Relaxed structures: HfSiC2

Shear strain was applied to HfSiC2 between [11-20] and [1-100]. The strain is the decrease of the right angle between them, in hundredths of a radian. Indices refer to the conventional cell of the ordered crystal (R3m). Only the atoms relaxed in the strained cells.

HfSiC2 (R3m), +1.12% shear strain between [11-20] and [1-100], relaxed in r2SCAN (VASP):
4
Lattice="1.6656 2.8664 0 1.6336 -2.8479 0 -1.6442 0.9431 -5.5585" pbc="T T T"
Hf 0 1.905 -4.855
C 1.652 -0.943 -2.642
Si 0.007 0 -2.058
C -0.004 0 -0.172

HfSiC2 (R3m), +1.12% shear strain between [11-20] and [1-100], relaxed in LDA (VASP):
4
Lattice="1.6457 2.8321 0 1.6141 -2.8139 0 -1.6246 0.9319 -5.5366" pbc="T T T"
Hf -0.002 1.882 -4.823
C 1.635 -0.932 -2.629
Si 0.007 0 -2.06
C -0.005 0 -0.177

HfSiC2 (R3m), +2.25% shear strain between [11-20] and [1-100], relaxed in r2SCAN (VASP):
4
Lattice="1.6817 2.8757 0 1.6174 -2.8386 0 -1.6388 0.9338 -5.5585" pbc="T T T"
Hf 0 1.906 -4.855
C 1.655 -0.935 -2.642
Si 0.014 -0.001 -2.058
C -0.008 0.001 -0.172

HfSiC2 (R3m), +2.25% shear strain between [11-20] and [1-100], relaxed in LDA (VASP):
4
Lattice="1.6616 2.8414 0 1.5981 -2.8047 0 -1.6193 0.9227 -5.5366" pbc="T T T"
Hf -0.003 1.883 -4.823
C 1.64 -0.924 -2.63
Si 0.014 -0.001 -2.06
C -0.011 0.001 -0.177

HfSiC2 (R3m), +3.38% shear strain between [11-20] and [1-100], relaxed in r2SCAN (VASP):
4
Lattice="1.6978 2.885 0 1.6013 -2.8293 0 -1.6335 0.9245 -5.5585" pbc="T T T"
Hf 0 1.907 -4.855
C 1.657 -0.927 -2.642
Si 0.02 -0.001 -2.058
C -0.012 0.002 -0.172

HfSiC2 (R3m), +3.38% shear strain between [11-20] and [1-100], relaxed in LDA (VASP):
4
Lattice="1.6776 2.8506 0 1.5822 -2.7955 0 -1.614 0.9135 -5.5366" pbc="T T T"
Hf -0.005 1.884 -4.823
C 1.645 -0.916 -2.63
Si 0.022 -0.001 -2.059
C -0.016 0.002 -0.177
